Relaxed structures: NaP2SbS6

In NaP2SbS6, one S atom in 24 (site 5 of 6) was replaced by N, As or Se. All runs used one cell of 40 atoms, in which the atoms and the lattice relaxed.

NaP2SbS6 (P21), relaxed in r2SCAN:
{"group": "P2_1", "cell": {"a": 6.549, "b": 7.715, "c": 9.405, "beta": 92.6}, "sites": [["Na", "2a", 0.1887, 0.0118, 0.0083], ["P", "2a", 0.1909, 0.3026, 0.3153], ["P", "2a", 0.3146, 0.5125, 0.1788], ["S", "2a", 0.069, 0.7137, 0.7744], ["S", "2a", 0.1022, 0.7003, 0.1934], ["S", "2a", 0.1589, 0.4175, 0.5135], ["S", "2a", 0.3763, 0.4091, 0.9953], ["S", "2a", 0.4078, 0.1094, 0.3244], ["S", "2a", 0.4344, 0.0886, 0.6942], ["Sb", "2a", 0.3213, 0.713, 0.4806]]}

N substituting for S (site 5 of 6) in NaP2SbS6 (P21), 1 in 24, relaxed in r2SCAN:
40
Lattice="6.4826 7.6688 0.0481 6.4848 -7.6716 -0.0157 -5.9526 -0.0395 -9.4177" pbc="T T T"
S 3.028 -4.597 -9.388
Na 1.769 0.025 -9.356
S -1.887 -0.733 -9.33
Na -4.62 0.151 -9.158
P 2.483 3.878 -7.752
P 2.506 -3.772 -7.68
S 1.047 -2.404 -7.61
S 1.135 5.382 -7.629
S -0.109 1.657 -7.356
S 6.586 1.474 -7.216
S 4.08 4.432 -6.554
S 4.043 -3.159 -6.457
P 1.543 2.314 -6.455
P 1.732 -5.541 -6.322
S 2.92 0.797 -6.326
N 2.921 -6.568 -6.112
Sb 2.419 5.495 -4.99
Sb 4.433 -6.075 -4.867
S -0.84 -0.681 -4.939
S 5.7 -0.663 -4.782
Sb 2.295 -2.245 -4.743
S 1.183 -4.478 -4.574
S 1.236 3.264 -4.625
Sb 4.619 1.615 -4.465
S 4.016 -3.052 -2.993
S 3.975 4.675 -3.045
P 5.397 6.165 -3.006
P 5.414 -1.542 -2.912
S 2.927 0.652 -2.855
S 9.501 0.754 -2.824
S 0.607 -2.2 -2.246
S 7.078 -2.199 -2.071
S 5.899 1.55 -1.82
S 6.084 -6.194 -1.689
P 4.519 0.083 -1.654
P 11.103 0.13 -1.684
Na 5.326 -3.869 -0.1
S 8.908 3.102 -0.05
Na 5.281 3.965 -0.079
S 10.523 -0.762 -0.009

N substituting for S (site 5 of 6) in NaP2SbS6 (P21), 1 in 24, relaxed in PBEsol:
40
Lattice="6.3457 7.2927 0.0784 6.4055 -7.3445 0.0435 -5.9184 0.0019 -9.3321" pbc="T T T"
S 4.454 -0.763 -9.221
S -1.869 -0.69 -9.206
Na 1.692 0.033 -9.243
Na -4.609 0.149 -9.205
P 2.35 3.737 -7.573
P 2.409 -3.636 -7.528
S 0.997 -2.2 -7.377
S 0.994 5.249 -7.405
S -0.227 1.501 -7.248
S 6.334 1.312 -7.099
S 3.942 4.306 -6.387
S 3.981 -3.056 -6.316
P 1.43 2.163 -6.291
P 1.655 -5.376 -6.232
S 2.858 0.7 -6.211
N 2.838 -6.436 -6.033
Sb 4.394 -5.743 -4.89
S -0.706 -0.67 -4.879
Sb 2.187 5.433 -4.859
S 5.645 -0.655 -4.751
Sb 2.18 -2.022 -4.647
S 1.137 -4.344 -4.458
S 1.061 3.111 -4.484
Sb 4.636 1.721 -4.394
S 3.835 4.365 -2.972
S 3.934 -3.029 -2.938
P 5.345 -1.542 -2.893
P 5.307 5.803 -2.931
S 2.86 0.638 -2.848
S 9.304 0.67 -2.751
S 0.662 -2.165 -2.161
S 7.051 -2.149 -2.047
S 5.824 1.557 -1.835
S 6.017 -5.821 -1.671
P 4.448 0.069 -1.648
P 10.914 0.105 -1.6
S 8.784 -4.373 0.027
Na 5.198 -3.645 0.031
S 8.68 2.954 -0.001
Na 5.141 3.775 0.012

N substituting for S (site 5 of 6) in NaP2SbS6 (P21), 1 in 24, relaxed in HSE06:
40
Lattice="6.5315 7.7974 0.0277 6.5003 -7.7718 -0.0352 -5.953 -0.0523 -9.4845" pbc="T T T"
Na 1.812 0.021 -9.469
S 3.079 -4.636 -9.412
S -1.903 -0.69 -9.446
Na -4.681 0.11 -9.209
P 2.555 3.918 -7.824
P 2.546 -3.786 -7.729
S 1.054 -2.47 -7.679
S 1.203 5.409 -7.71
S -0.035 1.708 -7.389
S 6.692 1.544 -7.247
S 4.145 4.475 -6.627
S 4.048 -3.18 -6.485
P 1.624 2.367 -6.526
S 2.989 0.84 -6.387
P 1.77 -5.581 -6.327
N 2.968 -6.578 -6.113
Sb 2.511 5.536 -5.076
S -0.932 -0.69 -4.994
Sb 4.456 -6.158 -4.825
Sb 2.298 -2.264 -4.797
S 5.684 -0.658 -4.823
S 1.354 3.317 -4.697
S 1.204 -4.495 -4.616
Sb 4.634 1.615 -4.514
S 4.017 4.773 -3.117
P 5.415 6.279 -3.081
S 3.985 -3.022 -3.04
P 5.397 -1.524 -2.955
S 2.951 0.677 -2.918
S 9.556 0.769 -2.886
S 0.598 -2.207 -2.347
S 7.045 -2.22 -2.126
S 5.921 1.549 -1.875
S 6.09 -6.335 -1.768
P 11.155 0.119 -1.757
P 4.526 0.106 -1.705
Na 5.401 -3.987 -0.162
S 10.588 -0.764 -0.083
S 8.994 3.161 -0.052
Na 5.358 3.981 -0.086

As substituting for S (site 5 of 6) in NaP2SbS6 (P21), 1 in 24, spin-polarized, relaxed in r2SCAN:
40
Lattice="6.5712 7.7053 0.0897 6.609 -7.7372 0.069 -6.1402 0.001 -9.4684" pbc="T T T"
S -2.032 -0.718 -9.375
S 2.951 -4.655 -9.331
P 2.408 -3.771 -7.659
P 2.418 3.964 -7.684
S 1.031 -2.32 -7.612
S 0.985 5.374 -7.567
S -0.085 1.647 -7.257
S 6.357 1.693 -7.097
As -3.571 0.655 -6.505
S 4.002 4.57 -6.491
P 1.498 -5.37 -6.375
S 3.996 -3.215 -6.449
P 1.574 2.341 -6.386
S 2.973 0.834 -6.309
S -0.694 -0.646 -4.833
S 5.764 -0.633 -4.772
Sb 2.351 5.52 -4.815
Sb 2.375 -2.244 -4.734
Sb 4.764 -6.104 -4.64
S 1.221 -4.491 -4.504
Sb 4.669 1.644 -4.519
S 1.277 3.219 -4.528
S 4.094 -3.037 -2.981
S 4.04 4.74 -3.012
P 5.481 -1.508 -2.903
P 5.483 6.216 -2.896
S 3.004 0.658 -2.821
S 9.695 0.712 -2.784
S 7.158 -2.181 -2.073
S 7.11 5.449 -2.024
S 5.985 1.558 -1.728
S 6.111 -6.214 -1.599
P 4.596 0.109 -1.624
P 11.243 0.108 -1.536
Na 5.371 -3.827 0.007
Na 1.214 -0.087 -0.042
Na 5.292 3.963 0.006
S 10.637 -0.759 0.126
Na 7.842 0.081 0.083
S 9.067 3.153 0.073

As substituting for S (site 5 of 6) in NaP2SbS6 (P21), 1 in 24, spin-polarized, relaxed in PBEsol:
40
Lattice="6.5342 7.4386 0.1165 6.4951 -7.4038 0.0844 -6.1026 -0.0367 -9.2818" pbc="T T T"
Na -0.851 -3.655 -9.196
S -2.034 -0.721 -9.097
S 4.488 -0.694 -9.075
P 2.384 3.808 -7.49
P 2.344 -3.658 -7.444
S 0.992 -2.169 -7.343
S 0.964 5.252 -7.316
S -0.151 1.541 -7.115
S 6.231 1.578 -6.941
As -3.459 0.494 -6.374
S 3.97 4.4 -6.298
P 1.422 -5.259 -6.196
S 3.935 -3.111 -6.237
S 2.961 0.719 -6.182
P 1.534 2.198 -6.21
S -0.645 -0.654 -4.813
S 5.729 -0.62 -4.682
Sb 2.226 5.477 -4.713
Sb 4.753 -5.684 -4.616
Sb 2.203 -2.033 -4.567
Sb 4.668 1.722 -4.426
S 1.219 3.066 -4.37
S 1.099 -4.361 -4.348
S 3.994 -2.985 -2.862
S 3.98 4.529 -2.925
P 5.46 5.958 -2.856
P 5.414 -1.494 -2.824
S 2.929 0.645 -2.777
S 9.561 0.772 -2.737
S 0.586 -2.219 -2.083
S 7.118 -2.134 -1.983
S 6.019 -5.845 -1.659
S 5.894 1.597 -1.719
P 4.52 0.122 -1.57
P 11.123 0.188 -1.506
Na 1.195 0.009 -0.064
Na 7.816 0.122 0.031
S 8.93 3.062 0.042
S 8.928 -4.476 0.12
Na 5.185 3.876 0.083

As substituting for S (site 5 of 6) in NaP2SbS6 (P21), 1 in 24, spin-polarized, relaxed in HSE06:
40
Lattice="6.582 7.82 0.0791 6.6349 -7.865 0.0545 -6.1386 0.0047 -9.5324" pbc="T T T"
S -2.034 -0.693 -9.484
S 2.99 -4.697 -9.374
P 2.448 -3.829 -7.701
P 2.448 4.022 -7.723
S 1.064 -2.388 -7.642
S 1.006 5.417 -7.608
S -0.037 1.691 -7.267
S 6.418 1.748 -7.11
S 4.024 -3.266 -6.493
As -3.55 0.731 -6.53
S 4.014 4.643 -6.526
P 1.552 -5.416 -6.413
P 1.624 2.401 -6.428
S 3.021 0.899 -6.341
S -0.747 -0.654 -4.861
Sb 2.365 5.568 -4.873
Sb 2.402 -2.285 -4.836
S 5.741 -0.626 -4.814
Sb 4.804 -6.231 -4.638
S 1.334 3.282 -4.572
S 1.297 -4.532 -4.549
Sb 4.696 1.651 -4.528
S 4.027 4.835 -3.06
S 4.08 -3.032 -3.045
P 5.465 -1.512 -2.954
S 3.029 0.675 -2.872
S 9.733 0.7 -2.855
P 5.456 6.316 -2.937
S 7.141 -2.204 -2.146
S 7.081 5.541 -2.085
S 6.008 1.533 -1.778
P 4.603 0.104 -1.673
S 6.134 -6.385 -1.643
P 11.257 0.076 -1.597
Na 1.186 -0.199 -0.072
Na 5.448 -3.985 -0.012
Na 5.348 3.965 -0.027
S 10.631 -0.768 0.063
Na 7.812 0.008 0.074
S 9.108 3.229 0.097

Se substituting for S (site 5 of 6) in NaP2SbS6 (P21), 1 in 24, relaxed in r2SCAN:
40
Lattice="6.5743 7.6884 0.045 6.5989 -7.7107 0.0641 -6.102 0.0223 -9.4888" pbc="T T T"
Na -4.887 0.043 -9.467
S -2.001 -0.703 -9.445
S 4.577 -0.695 -9.356
Na 1.729 0.12 -9.374
P 2.457 -3.726 -7.734
P 2.462 3.96 -7.715
S 1.075 -2.264 -7.601
S 1.038 5.383 -7.59
S -0.035 1.63 -7.299
S 6.463 1.677 -7.26
P 1.553 -5.336 -6.461
S 4.049 -3.166 -6.527
Se -3.523 0.76 -6.47
S 4.036 4.574 -6.511
S 3.041 0.84 -6.358
P 1.614 2.326 -6.441
Sb 2.388 -2.198 -4.891
Sb 2.337 5.502 -4.872
S -0.738 -0.631 -4.802
S 5.788 -0.627 -4.798
S 1.271 -4.465 -4.589
S 1.301 3.188 -4.573
Sb 4.772 -6.062 -4.467
Sb 4.694 1.651 -4.505
S 4.059 -3.019 -3.045
S 4.036 4.697 -3.032
P 5.476 -1.527 -2.943
S 3.018 0.68 -2.87
P 5.471 6.168 -2.908
S 9.634 0.687 -2.806
S 7.127 -2.219 -2.081
S 7.106 5.452 -2.037
S 5.998 1.536 -1.78
S 6.029 -6.166 -1.733
P 4.601 0.089 -1.668
P 11.193 0.085 -1.579
S 9.049 -4.545 0.034
Na 5.346 -3.744 -0.023
Na 5.324 3.921 -0.026
S 9.073 3.15 0.052

Se substituting for S (site 5 of 6) in NaP2SbS6 (P21), 1 in 24, relaxed in PBEsol:
40
Lattice="6.4882 7.3536 0.0845 6.5051 -7.3684 0.0856 -6.0635 0.0074 -9.3687" pbc="T T T"
S -1.971 -0.682 -9.263
S 4.523 -0.682 -9.155
P 2.373 -3.574 -7.563
P 2.383 3.77 -7.546
S 0.992 -2.096 -7.388
S 0.966 5.218 -7.379
S -0.151 1.485 -7.168
S 6.264 1.523 -7.096
S 3.96 -3.017 -6.358
Se -3.456 0.631 -6.39
P 1.458 -5.177 -6.309
P 1.525 2.144 -6.289
S 3.957 4.372 -6.345
S 2.998 0.703 -6.244
Sb 2.213 -1.954 -4.769
S -0.691 -0.636 -4.808
S 5.762 -0.64 -4.752
Sb 2.182 5.427 -4.768
S 1.153 -4.31 -4.45
Sb 4.796 -5.633 -4.403
Sb 4.712 1.723 -4.439
S 1.197 3.01 -4.438
S 3.957 -2.973 -2.971
S 3.945 4.407 -2.966
P 5.425 -1.53 -2.904
P 5.425 5.83 -2.883
S 2.957 0.662 -2.847
S 9.482 0.671 -2.76
S 0.601 -2.204 -2.079
S 7.094 -2.194 -2.016
S 5.958 -5.811 -1.774
S 5.931 1.553 -1.806
P 4.54 0.083 -1.649
P 11.044 0.078 -1.542
S 8.874 -4.349 0.047
Na 1.241 0.057 -0.018
Na 5.211 3.771 0.049
Na 5.233 -3.562 0.051
Na 7.761 0.106 0.095
S 8.898 3.007 0.062
